Relaxed structures: Y2Sc3AlN6

One point defect at a time was put into Y2Sc3AlN6: N vacancy (site 1 of 3); Al vacancy; Y vacancy (site 1 of 2). The perfect cell has 48 atoms. Its lattice was held, and the atoms relaxed.

Y2Sc3AlN6 (C2), relaxed in r2SCAN:
{"group": "C2", "cell": {"a": 5.631, "b": 9.748, "c": 5.605, "beta": 109.24}, "sites": [["Al", "2b", 0, 0.5169, 0.5], ["N", "4c", 0.2286, 0.6555, 0.7426], ["N", "4c", 0.2333, 0.8373, 0.2472], ["N", "4c", 0.2441, 0.4988, 0.2571], ["Sc", "2a", 0, 0.6651, 0], ["Sc", "2a", 0, 0.9949, 0], ["Sc", "2b", 0, 0.8372, 0.5], ["Y", "2a", 0, 0.3336, 0], ["Y", "2b", 0, 0.169, 0.5]]}

Y2Sc3AlN6 (C2), relaxed in PBEsol:
{"group": "C2", "cell": {"a": 5.598, "b": 9.672, "c": 5.576, "beta": 109.41}, "sites": [["Al", "2b", 0, 0.5123, 0.5], ["N", "4c", 0.2291, 0.6567, 0.7434], ["N", "4c", 0.2359, 0.8388, 0.2501], ["N", "4c", 0.2457, 0.4992, 0.2545], ["Sc", "2a", 0, 0.6648, 0], ["Sc", "2a", 0, 0.996, 0], ["Sc", "2b", 0, 0.8362, 0.5], ["Y", "2a", 0, 0.3329, 0], ["Y", "2b", 0, 0.1684, 0.5]]}

Y2Sc3AlN6 (C2), relaxed in r2SCAN+D3(BJ):
{"group": "C2", "cell": {"a": 5.611, "b": 9.702, "c": 5.585, "beta": 109.35}, "sites": [["Al", "2b", 0, 0.5144, 0.5], ["N", "4c", 0.2283, 0.6559, 0.7427], ["N", "4c", 0.2352, 0.8387, 0.2494], ["N", "4c", 0.2442, 0.4991, 0.2561], ["Sc", "2a", 0, 0.6645, 0], ["Sc", "2a", 0, 0.9953, 0], ["Sc", "2b", 0, 0.8366, 0.5], ["Y", "2a", 0, 0.3331, 0], ["Y", "2b", 0, 0.1687, 0.5]]}

A neutral N vacancy (site 1 of 3) in Y2Sc3AlN6 (C2), 48-atom cell, relaxed in r2SCAN:
47
Lattice="-4.6776 4.8738 5.2781 -4.6776 -4.8738 5.2781 6.5851 4.8738 5.3105" pbc="T T T"
Y -0.932 1.649 2.659
N -2.76 -1.515 3.909
N 0.097 -0.006 3.918
N -2.913 1.525 3.921
N 0.047 3.389 3.898
Sc -1.885 -0.046 5.293
Sc -4.667 1.602 5.281
Sc 0.977 1.566 5.313
Y -1.861 3.244 5.297
Y 3.768 3.226 5.304
Sc -4.67 4.807 5.272
Sc 0.96 4.84 5.29
N -3.624 -3.351 6.647
N -1.006 -1.591 6.571
N -3.729 0.005 6.611
N -3.845 3.264 6.562
N 1.787 3.267 6.587
N -0.921 4.868 6.616
N 4.689 4.857 6.648
N -0.809 1.525 6.678
Sc -2.799 -1.587 7.915
Y -2.829 1.633 7.908
Sc -5.61 3.276 7.917
Sc 0.087 3.287 7.866
Al -2.848 5.097 7.943
Y 0.02 6.508 7.942
Al -5.613 0.127 8.037
Y 2.834 1.628 7.957
Al 2.845 4.994 8.037
Al -0.072 0.177 8.052
N -7.412 -0.004 9.2
N -1.779 0.004 9.211
N -4.772 1.549 9.21
N 0.835 1.534 9.219
N 1.015 4.857 9.221
N -1.96 6.41 9.212
N 1.026 8.21 9.235
Sc -6.538 1.595 10.58
Y 1.886 3.237 10.588
Y -3.766 3.253 10.605
Sc -0.873 1.502 10.688
Sc -0.858 4.877 10.66
N -0.081 3.242 11.849
N -2.726 4.867 11.844
N -2.674 1.517 11.936
N 0.139 6.364 11.944
Sc -1.846 3.267 13.201

A neutral N vacancy (site 1 of 3) in Y2Sc3AlN6 (C2), 48-atom cell, relaxed in PBEsol:
47
Lattice="-4.6587 4.8359 5.2533 -4.6587 -4.8359 5.2533 6.5373 4.8359 5.2668" pbc="T T T"
Y -0.929 1.632 2.645
N -2.743 -1.518 3.902
N 0.064 -0.008 3.911
N -2.903 1.514 3.903
N 0.055 3.336 3.892
Sc -4.65 1.596 5.247
Sc -4.648 4.782 5.244
Sc -1.881 -0.035 5.258
Sc 0.955 1.566 5.265
Y -1.856 3.214 5.263
Y 3.741 3.198 5.266
Sc 0.947 4.813 5.251
N -3.818 3.261 6.55
N -3.616 -3.314 6.605
N -0.995 -1.555 6.556
N -3.728 0.009 6.586
N -0.82 1.527 6.63
N 1.782 3.27 6.572
N -0.932 4.83 6.579
N 4.65 4.823 6.597
Sc 0.072 3.258 7.821
Sc -2.794 -1.584 7.878
Y -2.82 1.617 7.867
Y 2.803 1.616 7.904
Sc -5.588 3.246 7.884
Al 2.81 4.924 7.949
Al -2.835 5.017 7.864
Y 0.005 6.456 7.893
Al -5.587 0.101 7.953
Al -0.067 0.134 7.966
N -7.4 -0.003 9.167
N -1.799 0.004 9.171
N -4.756 1.538 9.163
N 0.816 1.527 9.164
N 0.97 4.82 9.176
N -1.959 6.359 9.165
N 1.009 8.138 9.182
Sc -6.52 1.586 10.513
Y -3.763 3.224 10.546
Y 1.857 3.209 10.52
Sc -0.884 1.491 10.617
Sc -0.877 4.851 10.588
N -0.088 3.237 11.797
N -2.742 4.831 11.783
N -2.681 1.518 11.858
N 0.113 6.325 11.862
Sc -1.855 3.239 13.127

A neutral N vacancy (site 1 of 3) in Y2Sc3AlN6 (C2), 48-atom cell, relaxed in r2SCAN+D3(BJ):
47
Lattice="-4.666 4.8511 5.2612 -4.666 -4.8511 5.2612 6.5562 4.8511 5.2822" pbc="T T T"
Y -0.932 1.641 2.648
N -2.749 -1.516 3.904
N 0.084 -0.007 3.907
N -2.91 1.514 3.907
N 0.052 3.361 3.892
Sc -1.881 -0.039 5.271
Sc -4.657 1.595 5.261
Sc 0.964 1.564 5.283
Y -1.858 3.227 5.274
Y 3.751 3.208 5.28
Sc -4.658 4.793 5.252
Sc 0.953 4.822 5.266
N -3.618 -3.332 6.619
N -0.997 -1.563 6.564
N -3.734 0.008 6.598
N -0.813 1.52 6.647
N -3.826 3.269 6.556
N 1.785 3.272 6.577
N -0.938 4.844 6.598
N 4.661 4.835 6.619
Sc 0.075 3.268 7.84
Sc -2.796 -1.582 7.89
Y -2.82 1.629 7.883
Y 2.815 1.622 7.921
Sc -5.597 3.261 7.893
Al -2.842 5.054 7.89
Y 0.011 6.478 7.909
Al -5.594 0.118 7.985
Al -0.072 0.15 7.998
Al 2.823 4.956 7.981
N -7.398 -0.003 9.172
N -1.786 0.003 9.179
N -4.764 1.538 9.178
N 0.821 1.525 9.18
N 0.994 4.835 9.187
N -1.963 6.372 9.177
N 1.014 8.171 9.197
Sc -6.527 1.59 10.534
Y 1.869 3.221 10.543
Sc -0.881 1.497 10.638
Y -3.76 3.235 10.563
Sc -0.872 4.856 10.608
N -0.086 3.239 11.812
N -2.738 4.845 11.805
N -2.677 1.511 11.887
N 0.128 6.337 11.893
Sc -1.851 3.252 13.151

A neutral Al vacancy in Y2Sc3AlN6 (C2), 48-atom cell, spin-polarized, relaxed in r2SCAN:
{"group": "C2", "cell": {"a": 14.105, "b": 9.748, "c": 10.759, "beta": 128.24}, "sites": [["Al", "2a", 0, 0.3856, 0], ["Al", "4c", 0.2486, 0.3881, 0.7582], ["N", "4c", 0.0515, 0.532, 0.1709], ["N", "4c", 0.0581, 0.047, 0.6949], ["N", "4c", 0.0653, 0.8741, 0.1902], ["N", "4c", 0.066, 0.2186, 0.1856], ["N", "4c", 0.0707, 0.3754, 0.6907], ["N", "4c", 0.0772, 0.6995, 0.7155], ["N", "4c", 0.1767, 0.2066, 0.5496], ["N", "4c", 0.1833, 0.7212, 0.0661], ["N", "4c", 0.1867, 0.375, 0.0656], ["N", "4c", 0.1948, 0.0307, 0.0732], ["N", "4c", 0.196, 0.5339, 0.5793], ["N", "4c", 0.2058, 0.874, 0.5663], ["Sc", "2a", 0, 0.7079, 0], ["Sc", "2b", 0, 0.2075, 0.5], ["Sc", "4c", 0.122, 0.3692, 0.3733], ["Sc", "4c", 0.122, 0.8704, 0.8709], ["Sc", "4c", 0.1255, 0.035, 0.3767], ["Sc", "4c", 0.1259, 0.5399, 0.8775], ["Sc", "4c", 0.249, 0.711, 0.7475], ["Y", "2a", 0, 0.0422, 0], ["Y", "2b", 0, 0.5469, 0.5], ["Y", "4c", 0.125, 0.7093, 0.3767], ["Y", "4c", 0.1268, 0.2106, 0.8797], ["Y", "4c", 0.2448, 0.0398, 0.7425]]}

A neutral Al vacancy in Y2Sc3AlN6 (C2), 48-atom cell, spin-polarized, relaxed in PBEsol:
{"group": "C2", "cell": {"a": 14.043, "b": 9.672, "c": 10.687, "beta": 128.31}, "sites": [["Al", "2a", 0, 0.3835, 0], ["Al", "4c", 0.2492, 0.3846, 0.7558], ["N", "4c", 0.052, 0.5327, 0.1719], ["N", "4c", 0.0577, 0.047, 0.6945], ["N", "4c", 0.0654, 0.8743, 0.1906], ["N", "4c", 0.066, 0.2185, 0.1856], ["N", "4c", 0.0692, 0.3755, 0.6902], ["N", "4c", 0.0774, 0.6991, 0.7153], ["N", "4c", 0.1777, 0.2091, 0.5522], ["N", "4c", 0.1828, 0.72, 0.0653], ["N", "4c", 0.1879, 0.3753, 0.0667], ["N", "4c", 0.1947, 0.0307, 0.0734], ["N", "4c", 0.1954, 0.5348, 0.5776], ["N", "4c", 0.2062, 0.8738, 0.5665], ["Sc", "2a", 0, 0.7072, 0], ["Sc", "2b", 0, 0.2066, 0.5], ["Sc", "4c", 0.1217, 0.3708, 0.3732], ["Sc", "4c", 0.1218, 0.8717, 0.87], ["Sc", "4c", 0.1244, 0.0362, 0.376], ["Sc", "4c", 0.1263, 0.5398, 0.878], ["Sc", "4c", 0.2492, 0.7106, 0.7475], ["Y", "2a", 0, 0.042, 0], ["Y", "2b", 0, 0.5467, 0.5], ["Y", "4c", 0.1248, 0.7089, 0.3768], ["Y", "4c", 0.1268, 0.2103, 0.8795], ["Y", "4c", 0.2443, 0.0399, 0.7424]]}

A neutral Al vacancy in Y2Sc3AlN6 (C2), 48-atom cell, spin-polarized, relaxed in r2SCAN+D3(BJ):
{"group": "C2", "cell": {"a": 14.064, "b": 9.702, "c": 10.711, "beta": 128.27}, "sites": [["Al", "2a", 0, 0.3847, 0], ["Al", "4c", 0.2489, 0.3861, 0.7566], ["N", "4c", 0.0517, 0.5319, 0.1712], ["N", "4c", 0.0574, 0.0468, 0.6939], ["N", "4c", 0.0658, 0.8741, 0.1905], ["N", "4c", 0.0661, 0.2187, 0.1858], ["N", "4c", 0.0701, 0.3753, 0.6903], ["N", "4c", 0.0773, 0.6999, 0.7153], ["N", "4c", 0.1776, 0.2088, 0.5519], ["N", "4c", 0.1832, 0.7208, 0.066], ["N", "4c", 0.1865, 0.3748, 0.0654], ["N", "4c", 0.1949, 0.0303, 0.0735], ["N", "4c", 0.1959, 0.534, 0.5787], ["N", "4c", 0.2053, 0.8744, 0.566], ["Sc", "2a", 0, 0.7075, 0], ["Sc", "2b", 0, 0.2083, 0.5], ["Sc", "4c", 0.1219, 0.37, 0.3734], ["Sc", "4c", 0.1221, 0.8704, 0.8713], ["Sc", "4c", 0.1257, 0.0355, 0.3768], ["Sc", "4c", 0.1262, 0.5397, 0.8776], ["Sc", "4c", 0.249, 0.7107, 0.7475], ["Y", "2a", 0, 0.0421, 0], ["Y", "2b", 0, 0.5474, 0.5], ["Y", "4c", 0.1246, 0.7092, 0.3766], ["Y", "4c", 0.1267, 0.2103, 0.8796], ["Y", "4c", 0.2448, 0.0398, 0.7427]]}

A neutral Y vacancy (site 1 of 2) in Y2Sc3AlN6 (C2), 48-atom cell, spin-polarized, relaxed in r2SCAN:
{"group": "C2", "cell": {"a": 14.105, "b": 9.748, "c": 10.759, "beta": 128.24}, "sites": [["Al", "4c", 0.1243, 0.7618, 0.3879], ["Al", "4c", 0.1259, 0.2643, 0.8863], ["N", "4c", 0.052, 0.7513, 0.6846], ["N", "4c", 0.0536, 0.5839, 0.1768], ["N", "4c", 0.0546, 0.0807, 0.6761], ["N", "4c", 0.0558, 0.2487, 0.1848], ["N", "4c", 0.073, 0.9066, 0.2029], ["N", "4c", 0.0803, 0.3945, 0.7194], ["N", "4c", 0.1809, 0.9067, 0.5533], ["N", "4c", 0.1817, 0.4049, 0.057], ["N", "4c", 0.1829, 0.2546, 0.5629], ["N", "4c", 0.1857, 0.7477, 0.0591], ["N", "4c", 0.1948, 0.0907, 0.068], ["N", "4c", 0.1997, 0.6032, 0.5605], ["Sc", "2a", 0, 0.4134, 0], ["Sc", "2a", 0, 0.7443, 0], ["Sc", "2b", 0, 0.2483, 0.5], ["Sc", "2b", 0, 0.9136, 0.5], ["Sc", "4c", 0.1228, 0.5836, 0.8698], ["Sc", "4c", 0.1229, 0.0874, 0.375], ["Sc", "4c", 0.244, 0.4138, 0.7464], ["Sc", "4c", 0.2453, 0.745, 0.7383], ["Y", "2a", 0, 0.0828, 0], ["Y", "4c", 0.1166, 0.4267, 0.3776], ["Y", "4c", 0.1253, 0.9182, 0.8757], ["Y", "4c", 0.2489, 0.5831, 0.2501]]}

A neutral Y vacancy (site 1 of 2) in Y2Sc3AlN6 (C2), 48-atom cell, spin-polarized, relaxed in PBEsol (doubtful):
{"group": "C2", "cell": {"a": 14.043, "b": 9.672, "c": 10.687, "beta": 128.31}, "sites": [["Al", "4c", 0.1152, 0.7548, 0.3804], ["Al", "4c", 0.1273, 0.2619, 0.885], ["N", "4c", 0.0552, 0.5886, 0.1819], ["N", "4c", 0.0557, 0.0835, 0.679], ["N", "4c", 0.056, 0.2503, 0.1843], ["N", "4c", 0.0587, 0.7519, 0.6901], ["N", "4c", 0.0712, 0.9079, 0.1993], ["N", "4c", 0.0795, 0.3953, 0.7176], ["N", "4c", 0.1786, 0.9052, 0.5507], ["N", "4c", 0.1801, 0.2532, 0.5616], ["N", "4c", 0.1807, 0.4069, 0.0563], ["N", "4c", 0.1866, 0.7481, 0.0606], ["N", "4c", 0.1961, 0.0915, 0.0713], ["N", "4c", 0.2013, 0.5986, 0.5626], ["Sc", "2a", 0, 0.4134, 0], ["Sc", "2a", 0, 0.7477, 0], ["Sc", "2b", 0, 0.2496, 0.5], ["Sc", "2b", 0, 0.9067, 0.5], ["Sc", "4c", 0.1222, 0.5863, 0.8664], ["Sc", "4c", 0.1227, 0.0862, 0.3747], ["Sc", "4c", 0.2411, 0.7447, 0.7371], ["Sc", "4c", 0.2438, 0.4166, 0.7447], ["Y", "2a", 0, 0.0837, 0], ["Y", "4c", 0.1181, 0.4243, 0.3779], ["Y", "4c", 0.126, 0.919, 0.8762], ["Y", "4c", 0.2492, 0.5829, 0.2503]]}

A neutral Y vacancy (site 1 of 2) in Y2Sc3AlN6 (C2), 48-atom cell, spin-polarized, relaxed in r2SCAN+D3(BJ):
{"group": "C2", "cell": {"a": 14.064, "b": 9.702, "c": 10.711, "beta": 128.27}, "sites": [["Al", "4c", 0.1244, 0.7604, 0.3862], ["Al", "4c", 0.1281, 0.2624, 0.886], ["N", "4c", 0.0522, 0.751, 0.6843], ["N", "4c", 0.0542, 0.5857, 0.1783], ["N", "4c", 0.0549, 0.0821, 0.6772], ["N", "4c", 0.057, 0.2492, 0.1852], ["N", "4c", 0.0727, 0.9064, 0.2021], ["N", "4c", 0.0801, 0.3948, 0.7182], ["N", "4c", 0.1806, 0.9065, 0.5526], ["N", "4c", 0.1815, 0.4051, 0.0564], ["N", "4c", 0.1839, 0.2541, 0.5628], ["N", "4c", 0.1871, 0.7475, 0.0593], ["N", "4c", 0.1946, 0.091, 0.0674], ["N", "4c", 0.1997, 0.6012, 0.5622], ["Sc", "2a", 0, 0.4129, 0], ["Sc", "2a", 0, 0.7453, 0], ["Sc", "2b", 0, 0.2495, 0.5], ["Sc", "2b", 0, 0.9132, 0.5], ["Sc", "4c", 0.1228, 0.5832, 0.8695], ["Sc", "4c", 0.1231, 0.0874, 0.3751], ["Sc", "4c", 0.2438, 0.4156, 0.7452], ["Sc", "4c", 0.2452, 0.7455, 0.7385], ["Y", "2a", 0, 0.083, 0], ["Y", "4c", 0.1166, 0.4263, 0.3772], ["Y", "4c", 0.1252, 0.9182, 0.8756], ["Y", "4c", 0.2489, 0.5831, 0.2501]]}
